Tetragonal PbAgAsS4 from first principles

This crystal was modelled from BaAgAsS4 (I-4) by replacing Ba by Pb.

The geometry is from HSE06 (VASP, 520 eV cutoff) under symmetry constraints. Single-point runs followed with SCAN (GPAW) and MVS (VASP). Values from r2SCAN (VASP) follow a separate relaxation.

Computing times, on virtual CPUs of a shared Intel Xeon server
Method | k-points | One run
HSE06 (VASP) | 3×3×3 | not given
r2SCAN (VASP) | 5×5×5 | not given
SCAN (GPAW) | 5×5×5 | 6.4 min on 2 CPUs
MVS (VASP) | 5×5×5 | not given
r2SCANh (VASP) | 3×3×3 | not given
One run is the wall time to compute the 7-atom cell from scratch, at fixed geometry with those k-points, plus any analysis of its bands, orbitals and charges, which differs between methods. Semilocal runs correct the energies, forces and stresses of HSE06 (VASP) for a coarse k-mesh, and a single run's time leaves them out.

The cell's proportions changed by 25% as it relaxed. A machine-learned potential finds that this structure, once disturbed, distorts and gains at least 23 meV per atom. Spin-orbit coupling is left out of the properties listed below, though the crystal holds Pb. The formation energy's elemental references include the S8 molecule. MVS is the meta-GGA “made very simple”, a forerunner of SCAN. The HSE06 k-mesh is coarse, which can put its gap about 0.05 eV off.

The crystal is tetragonal (I-4). Its primitive cell in fractional coordinates:
a, b, c = 6.669, 6.669, 6.669 Å; α, β, γ = 120.38°, 120.38°, 89.35°
S 0.1427 0.6828 0.0999
S 0.9571 0.8573 0.5401
S 0.583 0.0429 0.9001
S 0.3172 0.417 0.4599
As 0.25 0.75 0.5
Ag 0 0 0
Pb 0.5 0.5 0

Ag has 4 S at 2.56 Å; As has 4 S at 2.17 Å; Pb has 4 S at 2.89 Å.

Band gap (eV): HSE06 gives 2.41, r2SCAN gives 1.65, SCAN gives 1.64, MVS gives 1.90
Formation energy (eV/atom): HSE06 gives −0.182, r2SCAN gives −0.212
Volume per atom (Å³): HSE06 gives 29.79, r2SCAN gives 28.97
Harmonic-mean electron mass (m_e): r2SCAN gives 2.510, MVS gives 1.920
Harmonic-mean hole mass (m_e): r2SCAN gives 0.74, MVS gives 0.76

In HSE06 the gap is indirect. PBEsol in the program GPAW disagrees on the harmonic-mean electron mass, giving 3.386 m_e. The machine-learned potential SevenNet-0 has no result, as it relaxes the crystal to another structure.